Relaxed structures: MgTaNbO6

One point defect at a time was put into MgTaNbO6: O vacancy (site 2 of 3); Nb vacancy; Ta-on-Nb antisite. The perfect cell has 36 atoms. Its lattice was held, and the atoms relaxed.

MgTaNbO6 (P42nm), relaxed in r2SCAN (VASP):
{"group": "P4_2nm", "cell": {"a": 4.725, "c": 9.189}, "sites": [["Mg", "2a", 0, 0, 0.5], ["Nb", "2a", 0, 0, 0.832], ["O", "4c", 0.1899, 0.1899, 0.0001], ["O", "4c", 0.2018, 0.2018, 0.6751], ["O", "4c", 0.2019, 0.2019, 0.325], ["Ta", "2a", 0, 0, 0.1677]]}

A neutral O vacancy (site 2 of 3) in MgTaNbO6 (P42nm), 36-atom cell, spin-polarized, relaxed in r2SCAN (VASP):
35
Lattice="4.7253 -4.7253 0 4.7253 4.7253 0 -4.7253 0 9.1887" pbc="T T T"
O 3.272 -1.454 0.024
Mg 0.034 0.034 0.012
Mg 4.731 0.005 0.017
O 6.194 1.469 0.009
Ta 2.444 2.444 1.398
O 3.792 -3.778 1.634
Ta 2.345 -2.38 1.552
O 5.679 -1.006 1.639
O 0.948 -0.933 1.634
O 3.719 0.954 1.639
O 3.302 -1.423 2.988
O 6.121 1.396 2.976
O 3.224 3.224 3.035
Nb -0.1 -0.1 3.068
Nb 4.697 -0.029 3.083
Mg 2.36 -2.366 4.551
O 0.926 -0.858 4.576
O 5.608 -0.927 4.599
O -0.858 0.926 4.576
O 3.798 0.882 4.599
Mg 2.415 2.415 4.695
O 1.405 -3.32 6.126
O -1.379 -1.379 6.223
O 3.292 -1.433 6.177
Ta 4.675 -0.051 6.16
Ta 0.052 0.052 6.16
O 1.441 1.441 6.211
Nb 2.29 -2.435 7.542
O 0.961 -0.941 7.585
O -0.941 0.961 7.585
O 3.798 0.957 7.582
O 0.957 3.798 7.582
Nb 2.409 2.409 7.67
O 1.474 -3.251 9.167
O 3.291 -1.435 9.153

A neutral O vacancy (site 2 of 3) in MgTaNbO6 (P42nm), 36-atom cell, spin-polarized, relaxed in PBEsol (VASP):
35
Lattice="4.7257 -4.7257 0 4.7257 4.7257 0 -4.7257 0 9.1654" pbc="T T T"
O 3.274 -1.452 0.036
Mg 4.731 0.006 0.016
Mg 0.06 0.06 0.015
O 6.196 1.471 0.007
Ta 2.508 2.508 1.327
Ta 2.357 -2.369 1.558
O 5.717 -0.999 1.638
O 3.727 0.991 1.638
O 3.775 -3.798 1.657
O 0.928 -0.95 1.657
O 3.319 -1.407 2.967
O 6.122 1.396 2.975
Nb -0.212 -0.212 3.064
Nb 4.712 -0.013 3.082
O 3.153 3.153 3.092
Mg 2.372 -2.354 4.549
O 0.916 -0.857 4.542
O -0.857 0.916 4.542
O 5.608 -0.932 4.579
O 3.794 0.882 4.579
Mg 2.388 2.388 4.741
O 1.409 -3.317 6.094
O 3.306 -1.42 6.15
Ta 0.032 0.032 6.14
Ta 4.692 -0.034 6.143
O -1.378 -1.378 6.22
O 1.426 1.426 6.221
Nb 2.306 -2.419 7.532
O 0.961 -0.947 7.559
O -0.947 0.961 7.559
O 3.802 0.976 7.555
O 0.976 3.802 7.555
Nb 2.395 2.395 7.674
O 3.334 -1.392 9.018
O 1.479 -3.246 9.158

A neutral Ta-on-Nb antisite in MgTaNbO6 (P42nm), 36-atom cell, relaxed in r2SCAN (VASP):
36
Lattice="4.7253 -4.7253 0 4.7253 4.7253 0 -4.7253 0 9.1887" pbc="T T T"
O 3.261 -1.464 0
Mg 0 0 0
Mg 4.725 0 0
O 1.466 1.466 0.001
O 6.189 1.464 0
O 3.26 3.26 0.001
Ta 2.363 -2.363 1.545
Ta 2.363 2.363 1.54
O 3.772 -3.772 1.609
O 0.954 -0.954 1.609
O 5.679 -0.953 1.61
O 3.772 0.953 1.61
O 3.317 -1.409 2.987
O 1.408 1.408 2.986
O 6.134 1.409 2.987
O 3.317 3.317 2.986
Nb 0 0 3.051
Nb 4.725 0 3.051
Mg 2.363 -2.363 4.596
O 0.897 -0.897 4.594
O 5.622 -0.897 4.595
O -0.897 0.897 4.594
O 3.828 0.897 4.595
Mg 2.363 2.363 4.592
Ta 0 0 6.134
Ta 4.725 0 6.135
O 1.409 -3.316 6.202
O -1.409 -1.409 6.201
O 3.316 -1.409 6.202
O 1.409 1.409 6.201
Nb 2.363 -2.363 7.645
O 0.954 -0.954 7.58
O -0.954 0.954 7.58
O 3.771 0.954 7.582
Ta 2.363 2.363 7.647
O 0.954 3.771 7.582

A neutral Ta-on-Nb antisite in MgTaNbO6 (P42nm), 36-atom cell, relaxed in PBEsol (VASP):
36
Lattice="4.7257 -4.7257 0 4.7257 4.7257 0 -4.7257 0 9.1654" pbc="T T T"
O 3.262 -1.464 0.001
Mg 0 0 0
Mg 4.726 0 0.001
O 6.19 1.464 0.001
Ta 2.363 -2.363 1.542
Ta 2.363 2.363 1.536
O 3.77 -3.77 1.611
O 0.956 -0.956 1.611
O 5.681 -0.955 1.613
O 3.77 0.955 1.613
O 3.32 -1.405 2.975
Nb 0 0 3.044
Nb 4.726 0 3.044
O 1.405 1.405 2.973
O 6.131 1.405 2.975
O 3.32 3.32 2.973
Mg 2.363 -2.363 4.585
O 0.897 -0.897 4.58
O 5.622 -0.897 4.582
O -0.897 0.897 4.58
O 3.829 0.897 4.582
Mg 2.363 2.363 4.58
Ta 0 0 6.117
Ta 4.726 0 6.118
O 1.407 -3.318 6.193
O -1.406 -1.406 6.189
O 3.318 -1.407 6.193
O 1.406 1.406 6.189
Nb 2.363 -2.363 7.626
O 0.958 -0.958 7.556
O -0.958 0.958 7.556
O 3.769 0.956 7.558
Ta 2.363 2.363 7.628
O 0.956 3.769 7.558
O -3.26 1.466 9.164
O -1.466 3.26 9.164
